Relaxed structures: FeB4

In FeB4, one B atom in 32 (7-fold site) was replaced by O, Al or Ga. All runs used one cell of 40 atoms, in which the atoms and the lattice relaxed.

FeB4 (P63/mmc), spin-polarized, relaxed in PBEsol:
{"group": "P6_3/mmc", "cell": {"a": 2.854, "c": 9.944}, "sites": [["B", "4f", "1/3", "2/3", 0.1269], ["B", "4f", "1/3", "2/3", 0.5434], ["Fe", "2d", "1/3", "2/3", 0.75]]}

FeB4 (P63/mmc), spin-polarized, relaxed in HSE06 (doubtful):
{"group": "P6_3/mmc", "cell": {"a": 2.852, "c": 10.302}, "sites": [["B", "4f", "1/3", "2/3", 0.1211], ["B", "4f", "1/3", "2/3", 0.5418], ["Fe", "2d", "1/3", "2/3", 0.75]]}

O substituting for B (7-fold site) in FeB4 (P63/mmc), 1 in 32, spin-polarized, relaxed in PBEsol:
40
Lattice="5.7523 0.0413 0.0318 -2.8404 4.9197 0 0.0576 0.0332 10.0632" pbc="T T T"
B 0.024 1.65 0.432
B 2.905 1.669 0.479
B -1.403 4.106 0.481
B 1.482 4.135 0.479
B 1.452 0.837 1.29
B 4.346 0.865 1.312
B 0.034 3.293 1.29
B 2.907 3.314 1.316
Fe 0.033 1.655 2.498
Fe 2.868 1.665 2.533
Fe -1.41 4.102 2.538
Fe 1.459 4.105 2.533
B 1.465 0.799 3.739
B 0.008 3.323 3.739
B 4.245 0.807 3.762
B 2.897 3.309 3.79
B -0.162 1.542 4.365
B 2.833 1.66 4.601
B -1.431 4.089 4.599
B 1.437 4.077 4.601
B 4.155 0.755 5.428
B 2.933 3.329 5.504
B 1.534 0.901 5.567
B 0.13 3.332 5.567
O 0.326 1.824 5.686
B 2.963 1.693 6.33
B -1.353 4.134 6.323
B 1.531 4.173 6.33
Fe 4.369 0.878 7.601
Fe 2.966 3.349 7.576
Fe 1.612 0.813 7.654
Fe 0.093 3.444 7.654
B 0.094 1.69 8.782
B 2.975 1.693 8.853
B -1.347 4.138 8.856
B 1.537 4.184 8.853
B 1.52 0.872 9.675
B 4.41 0.902 9.676
B 0.099 3.334 9.675
B 2.969 3.35 9.672

O substituting for B (7-fold site) in FeB4 (P63/mmc), 1 in 32, spin-polarized, relaxed in HSE06 (doubtful):
40
Lattice="5.7589 0.0475 0.0317 -2.8383 4.9161 0 0.0555 0.0321 10.4446" pbc="T T T"
B 0.026 1.65 0.448
B 2.911 1.679 0.488
B -1.397 4.105 0.473
B 1.494 4.133 0.488
B 1.465 0.839 1.248
B 0.044 3.301 1.248
B 4.346 0.867 1.284
B 2.924 3.323 1.285
Fe 0.015 1.643 2.591
Fe 2.872 1.66 2.638
Fe 1.458 4.109 2.638
Fe -1.385 4.113 2.657
B 4.267 0.821 3.948
B 1.419 0.833 3.974
B 0.016 3.264 3.974
B 2.904 3.311 3.962
B -0.117 1.567 4.596
B 2.829 1.655 4.777
B -1.427 4.088 4.797
B 1.432 4.074 4.777
B 4.15 0.754 5.558
B 1.518 0.907 5.735
B 0.129 3.313 5.735
B 2.942 3.334 5.694
O 0.315 1.817 6.044
B 2.975 1.694 6.461
B -1.34 4.138 6.474
B 1.539 4.182 6.461
Fe 4.338 0.862 7.921
Fe 2.979 3.355 7.895
Fe 1.627 0.823 7.961
Fe 0.11 3.45 7.961
B 0.078 1.68 9.168
B 2.974 1.725 9.231
B -1.363 4.125 9.212
B 1.565 4.165 9.231
B 1.514 0.876 10.045
B 0.1 3.326 10.045
B 4.41 0.903 10.067
B 2.981 3.356 10.066

Al substituting for B (7-fold site) in FeB4 (P63/mmc), 1 in 32, spin-polarized, relaxed in PBEsol:
{"group": "P3m1", "cell": {"a": 5.785, "c": 10.038}, "sites": [["Al", "1a", 0, 0, 0.6514], ["B", "1a", 0, 0, 0.0413], ["B", "1a", 0, 0, 0.4506], ["B", "1a", 0, 0, 0.8698], ["B", "1c", "2/3", "1/3", 0.1308], ["B", "1c", "2/3", "1/3", 0.3689], ["B", "1c", "2/3", "1/3", 0.5407], ["B", "1c", "2/3", "1/3", 0.9597], ["B", "3d", 0.0001, 0.5, 0.6204], ["B", "3d", 0.003, 0.5015, 0.4521], ["B", "3d", 0.1659, 0.3317, 0.3675], ["B", "3d", 0.1663, 0.3326, 0.9581], ["B", "3d", 0.1663, 0.3327, 0.1283], ["B", "3d", 0.174, 0.348, 0.536], ["B", "3d", 0.5004, 0.0007, 0.048], ["B", "3d", 0.5015, 0.003, 0.8813], ["Fe", "1a", 0, 0, 0.2471], ["Fe", "1c", "2/3", "1/3", 0.7499], ["Fe", "3d", 0.0002, 0.5001, 0.2491], ["Fe", "3d", 0.1891, 0.3783, 0.7559]]}

Al substituting for B (7-fold site) in FeB4 (P63/mmc), 1 in 32, spin-polarized, relaxed in r2SCAN (doubtful):
{"group": "P3m1", "cell": {"a": 5.819, "c": 10.136}, "sites": [["Al", "1a", 0, 0, 0.6545], ["B", "1a", 0, 0, 0.0404], ["B", "1a", 0, 0, 0.4532], ["B", "1a", 0, 0, 0.8688], ["B", "1c", "2/3", "1/3", 0.1317], ["B", "1c", "2/3", "1/3", 0.3678], ["B", "1c", "2/3", "1/3", 0.5376], ["B", "1c", "2/3", "1/3", 0.9621], ["B", "3d", 0.0022, 0.5011, 0.4524], ["B", "3d", 0.1655, 0.331, 0.3731], ["B", "3d", 0.1657, 0.3313, 0.1223], ["B", "3d", 0.1664, 0.3327, 0.9552], ["B", "3d", 0.1737, 0.3473, 0.5381], ["B", "3d", 0.501, 0.002, 0.6188], ["B", "3d", 0.5012, 0.0025, 0.0481], ["B", "3d", 0.5022, 0.0044, 0.8828], ["Fe", "1a", 0, 0, 0.2474], ["Fe", "1c", "2/3", "1/3", 0.7498], ["Fe", "3d", 0.0087, 0.5043, 0.2489], ["Fe", "3d", 0.1917, 0.3833, 0.7557]]}

Al substituting for B (7-fold site) in FeB4 (P63/mmc), 1 in 32, spin-polarized, relaxed in HSE06 (doubtful):
{"group": "P3m1", "cell": {"a": 5.777, "c": 10.414}, "sites": [["Al", "1a", 0, 0, 0.6503], ["B", "1a", 0, 0, 0.0382], ["B", "1a", 0, 0, 0.4534], ["B", "1a", 0, 0, 0.8752], ["B", "1c", "2/3", "1/3", 0.1232], ["B", "1c", "2/3", "1/3", 0.38], ["B", "1c", "2/3", "1/3", 0.5401], ["B", "1c", "2/3", "1/3", 0.9588], ["B", "3d", 0.0009, 0.5005, 0.6196], ["B", "3d", 0.0024, 0.5012, 0.4543], ["B", "3d", 0.1656, 0.3312, 0.1214], ["B", "3d", 0.1662, 0.3324, 0.9583], ["B", "3d", 0.1666, 0.3331, 0.3774], ["B", "3d", 0.1738, 0.3476, 0.534], ["B", "3d", 0.5004, 0.0009, 0.0444], ["B", "3d", 0.501, 0.0019, 0.8859], ["Fe", "1a", 0, 0, 0.2447], ["Fe", "1c", "2/3", "1/3", 0.7468], ["Fe", "3d", 0.188, 0.3759, 0.7554], ["Fe", "3d", 0.5005, 0.0011, 0.2458]]}

Ga substituting for B (7-fold site) in FeB4 (P63/mmc), 1 in 32, spin-polarized, relaxed in PBEsol:
{"group": "P3m1", "cell": {"a": 5.791, "c": 10.047}, "sites": [["B", "1a", 0, 0, 0.0417], ["B", "1a", 0, 0, 0.446], ["B", "1a", 0, 0, 0.8709], ["B", "1c", "2/3", "1/3", 0.131], ["B", "1c", "2/3", "1/3", 0.3691], ["B", "1c", "2/3", "1/3", 0.5414], ["B", "1c", "2/3", "1/3", 0.9599], ["B", "3d", 0.0004, 0.5002, 0.6208], ["B", "3d", 0.0024, 0.5012, 0.4523], ["B", "3d", 0.1656, 0.3312, 0.368], ["B", "3d", 0.1661, 0.3322, 0.9583], ["B", "3d", 0.1664, 0.3328, 0.1284], ["B", "3d", 0.1758, 0.3517, 0.5362], ["B", "3d", 0.5003, 0.0007, 0.0481], ["B", "3d", 0.5014, 0.0028, 0.8814], ["Fe", "1a", 0, 0, 0.2461], ["Fe", "1c", "2/3", "1/3", 0.7504], ["Fe", "3d", 0.0002, 0.5001, 0.2493], ["Fe", "3d", 0.1888, 0.3775, 0.7562], ["Ga", "1a", 0, 0, 0.6463]]}

Ga substituting for B (7-fold site) in FeB4 (P63/mmc), 1 in 32, spin-polarized, relaxed in r2SCAN (doubtful):
{"group": "P3m1", "cell": {"a": 5.826, "c": 10.151}, "sites": [["B", "1a", 0, 0, 0.0407], ["B", "1a", 0, 0, 0.448], ["B", "1a", 0, 0, 0.8697], ["B", "1c", "2/3", "1/3", 0.1312], ["B", "1c", "2/3", "1/3", 0.3686], ["B", "1c", "2/3", "1/3", 0.5386], ["B", "1c", "2/3", "1/3", 0.9621], ["B", "3d", 0.0015, 0.5008, 0.4527], ["B", "3d", 0.1655, 0.331, 0.374], ["B", "3d", 0.1659, 0.3317, 0.1223], ["B", "3d", 0.1661, 0.3321, 0.9554], ["B", "3d", 0.1758, 0.3516, 0.5388], ["B", "3d", 0.5011, 0.0021, 0.6192], ["B", "3d", 0.5011, 0.0023, 0.0479], ["B", "3d", 0.5023, 0.0046, 0.8828], ["Fe", "1a", 0, 0, 0.2464], ["Fe", "1c", "2/3", "1/3", 0.7503], ["Fe", "3d", 0.007, 0.5035, 0.2492], ["Fe", "3d", 0.1918, 0.3836, 0.7559], ["Ga", "1a", 0, 0, 0.6497]]}

Ga substituting for B (7-fold site) in FeB4 (P63/mmc), 1 in 32, spin-polarized, relaxed in HSE06 (doubtful):
{"group": "P3m1", "cell": {"a": 5.78, "c": 10.44}, "sites": [["B", "1a", 0, 0, 0.0401], ["B", "1a", 0, 0, 0.447], ["B", "1a", 0, 0, 0.8788], ["B", "1c", "2/3", "1/3", 0.1233], ["B", "1c", "2/3", "1/3", 0.3806], ["B", "1c", "2/3", "1/3", 0.541], ["B", "1c", "2/3", "1/3", 0.9592], ["B", "3d", 0.0018, 0.5009, 0.6196], ["B", "3d", 0.0021, 0.5011, 0.4543], ["B", "3d", 0.1659, 0.3319, 0.1223], ["B", "3d", 0.1662, 0.3324, 0.9594], ["B", "3d", 0.1664, 0.3328, 0.3769], ["B", "3d", 0.1761, 0.3522, 0.533], ["B", "3d", 0.5005, 0.0009, 0.0446], ["B", "3d", 0.5008, 0.0015, 0.8864], ["Fe", "1a", 0, 0, 0.2438], ["Fe", "1c", "2/3", "1/3", 0.7472], ["Fe", "3d", 0.1864, 0.3727, 0.7561], ["Fe", "3d", 0.5007, 0.0014, 0.246], ["Ga", "1a", 0, 0, 0.6431]]}
